Relaxed structures: Sb2O2Se

Hydrostatic pressure was applied to Sb2O2Se. The atoms and the lattice relaxed at each pressure.

Sb2O2Se (Immm), at 0.5 GPa, relaxed in r2SCAN (VASP):
{"group": "Immm", "cell": {"a": 3.828, "b": 4.131, "c": 13.029}, "sites": [["O", "4j", 0, 0.5, 0.2313], ["Sb", "4i", 0, 0, 0.1637], ["Se", "2b", 0, 0.5, 0.5]]}

Sb2O2Se (Immm), at 0.5 GPa, relaxed in PBEsol (VASP):
{"group": "Immm", "cell": {"a": 3.791, "b": 4.167, "c": 12.926}, "sites": [["O", "4j", 0, 0.5, 0.2294], ["Sb", "4i", 0, 0, 0.1639], ["Se", "2b", 0, 0.5, 0.5]]}

Sb2O2Se (Immm), at 1 GPa, relaxed in r2SCAN (VASP):
{"group": "Immm", "cell": {"a": 3.823, "b": 4.118, "c": 13.014}, "sites": [["O", "4j", 0, 0.5, 0.2314], ["Sb", "4i", 0, 0, 0.1634], ["Se", "2b", 0, 0.5, 0.5]]}

Sb2O2Se (Immm), at 1 GPa, relaxed in PBEsol (VASP):
{"group": "Immm", "cell": {"a": 3.785, "b": 4.153, "c": 12.912}, "sites": [["O", "4j", 0, 0.5, 0.2294], ["Sb", "4i", 0, 0, 0.1636], ["Se", "2b", 0, 0.5, 0.5]]}

Sb2O2Se (Immm), at 1.5 GPa, relaxed in r2SCAN (VASP):
{"group": "Immm", "cell": {"a": 3.818, "b": 4.105, "c": 13.001}, "sites": [["O", "4j", 0, 0.5, 0.2314], ["Sb", "4i", 0, 0, 0.1632], ["Se", "2b", 0, 0.5, 0.5]]}

Sb2O2Se (Immm), at 1.5 GPa, relaxed in PBEsol (VASP):
{"group": "Immm", "cell": {"a": 3.78, "b": 4.14, "c": 12.899}, "sites": [["O", "4j", 0, 0.5, 0.2294], ["Sb", "4i", 0, 0, 0.1633], ["Se", "2b", 0, 0.5, 0.5]]}

Sb2O2Se (Immm), at 2 GPa, relaxed in r2SCAN (VASP):
{"group": "Immm", "cell": {"a": 3.813, "b": 4.091, "c": 12.989}, "sites": [["O", "4j", 0, 0.5, 0.2314], ["Sb", "4i", 0, 0, 0.1629], ["Se", "2b", 0, 0.5, 0.5]]}

Sb2O2Se (Immm), at 2 GPa, relaxed in PBEsol (VASP):
{"group": "Immm", "cell": {"a": 3.774, "b": 4.126, "c": 12.887}, "sites": [["O", "4j", 0, 0.5, 0.2294], ["Sb", "4i", 0, 0, 0.1631], ["Se", "2b", 0, 0.5, 0.5]]}
